Relaxed structures: TaAsO5

In TaAsO5, a fraction x of the As atoms was replaced by Sb. Every composition used one cell of 14 atoms with 2 of these sites, and the atoms and the lattice relaxed.

TaAsO5 (P4/n), relaxed in r2SCAN+D3(BJ)-ATM (our DFT code):
{"group": "P4/n", "origin": 2, "cell": {"a": 6.585, "c": 3.957}, "sites": [["As", "2a", 0.25, 0.75, 0], ["O", "2c", 0.25, 0.25, 0.2628], ["O", "8g", 0.0461, 0.6968, 0.2372], ["Ta", "2c", 0.25, 0.25, 0.7244]]}

TaAsO5 (P4/n), relaxed in rMS-RPBEl (VASP):
{"group": "P4/n", "origin": 2, "cell": {"a": 6.729, "c": 4.07}, "sites": [["As", "2a", 0.25, 0.75, 0], ["O", "2c", 0.25, 0.25, 0.28], ["O", "8g", 0.0435, 0.7114, 0.2332], ["Ta", "2c", 0.25, 0.25, 0.7251]]}

Ta2SbAsO10 (P-4), relaxed in PBEsol (our DFT code):
{"group": "P-4", "cell": {"a": 6.772, "c": 3.921}, "sites": [["As", "1a", 0, 0, 0], ["O", "2g", 0, 0.5, 0.2505], ["O", "4h", 0.0508, 0.7936, 0.7668], ["O", "4h", 0.2831, 0.4387, 0.7287], ["Sb", "1c", 0.5, 0.5, 0], ["Ta", "2g", 0, 0.5, 0.7267]]}

Ta2SbAsO10 (P-4), relaxed in r2SCAN+D3(BJ)-ATM (our DFT code):
{"group": "P-4", "cell": {"a": 6.707, "c": 3.94}, "sites": [["As", "1a", 0, 0, 0], ["O", "2g", 0, 0.5, 0.2486], ["O", "4h", 0.0563, 0.795, 0.768], ["O", "4h", 0.2842, 0.4325, 0.7315], ["Sb", "1c", 0.5, 0.5, 0], ["Ta", "2g", 0, 0.5, 0.7156]]}

Ta2SbAsO10 (P-4), relaxed in rMS-RPBEl (VASP):
{"group": "P-4", "cell": {"a": 6.869, "c": 4.026}, "sites": [["As", "1a", 0, 0, 0], ["O", "2g", 0, 0.5, 0.2647], ["O", "4h", 0.0442, 0.7923, 0.7722], ["O", "4h", 0.2818, 0.4478, 0.7364], ["Sb", "1c", 0.5, 0.5, 0], ["Ta", "2g", 0, 0.5, 0.7188]]}

TaSbO5 (P4/n), relaxed in PBEsol (our DFT code):
{"group": "P4/n", "origin": 2, "cell": {"a": 6.932, "c": 3.91}, "sites": [["O", "2c", 0.25, 0.25, 0.2383], ["O", "8g", 0.031, 0.6927, 0.2639], ["Sb", "2a", 0.25, 0.75, 0], ["Ta", "2c", 0.25, 0.25, 0.7159]]}

TaSbO5 (P4/n), relaxed in r2SCAN+D3(BJ)-ATM (our DFT code):
{"group": "P4/n", "origin": 2, "cell": {"a": 6.862, "c": 3.929}, "sites": [["O", "2c", 0.25, 0.25, 0.2364], ["O", "8g", 0.0321, 0.6863, 0.2617], ["Sb", "2a", 0.25, 0.75, 0], ["Ta", "2c", 0.25, 0.25, 0.7056]]}
